Tetragonal Hf2MoCd from first principles

Hf2MoCd was modelled from Hf2MoIn (P4/mmm) by replacing In by Cd.

Method
Structure relaxed by r2SCAN in the program VASP. Also run on that structure: the hybrid HSE06 (VASP). Relaxed separately: PBEsol (VASP) and the machine-learned potential MACE-MPA-0.

Computing times, on virtual CPUs of a shared Intel Xeon server
Method | k-points | One run
r2SCAN (VASP) | 11×11×6 | 2.2 min on 1 CPU
PBEsol (VASP) | 11×11×6 | 46 s on 1 CPU
OFR2 (VASP) | 11×11×6 | 67 s on 1 CPU
revTPSS (VASP) | 11×11×6 | 2.6 min on 1 CPU
HSE06 (VASP) | 10×10×6 | 11 min on 16 CPUs
HSE12s (VASP) | 10×10×6 | 12 min on 16 CPUs
MACE-MPA-0 | n/a | under 1 s on 1 CPU
One run is the wall time to compute the 4-atom cell from scratch, at fixed geometry with those k-points, plus any analysis of its bands, orbitals and charges, which differs between methods. HSE06 (VASP) takes its exact exchange from every second k-point along each axis. HSE12s (VASP) takes its exact exchange from every second k-point along each axis.

The Fermi velocity is from interpolated bands, which at times puts it 10 to 20% too low. HSE06 tends to make a metal's bands too wide and its moments too large, so a GGA is often nearer to measurement. The density of states is a broadened average over interpolated bands, and can be 20% or more from the value at the Fermi level itself.

Structure
data_Hf2MoCd
_symmetry_space_group_name_H-M 'P4/mmm'
_symmetry_Int_Tables_number 123
_cell_length_a 3.397
_cell_length_b 3.397
_cell_length_c 6.845
_cell_angle_alpha 90
_cell_angle_beta 90
_cell_angle_gamma 90
loop_
_atom_site_label
_atom_site_fract_x
_atom_site_fract_y
_atom_site_fract_z
Mo1 0.5 0.5 0
Cd1 0.5 0.5 0.5
Hf1 0 0 0.2215

Properties
Property | Method and value
Formation energy (eV/atom) | r2SCAN gives −0.134, PBEsol gives −0.131, MACE-MPA-0 gives −0.122
Volume per atom (Å³) | r2SCAN gives 19.75, PBEsol gives 19.21, MACE-MPA-0 gives 20.00
Bulk modulus (GPa) | r2SCAN gives 124, PBEsol gives 127, MACE-MPA-0 gives 118
Density of states at E_F (states/eV per atom) | r2SCAN gives 0.68, HSE06 gives 0.47, PBEsol gives 0.74
Shear modulus (GPa) | r2SCAN gives 51, PBEsol gives 51, MACE-MPA-0 gives 55
Debye temperature from elasticity (K) | r2SCAN gives 255, PBEsol gives 255, MACE-MPA-0 gives 265
Highest phonon at Γ (cm⁻¹) | PBEsol gives 197, MACE-MPA-0 gives 171
Mean Fermi velocity (10⁵ m/s) | r2SCAN gives 3.9, HSE06 gives 5.1, PBEsol gives 3.8

It has no band gap in r2SCAN, and the states at the Fermi level are mainly Hf d and Mo d. It has none in HSE06 or HSE12s either.

Stability
At 0 K, PBEsol finds no imaginary vibration at the zone centre.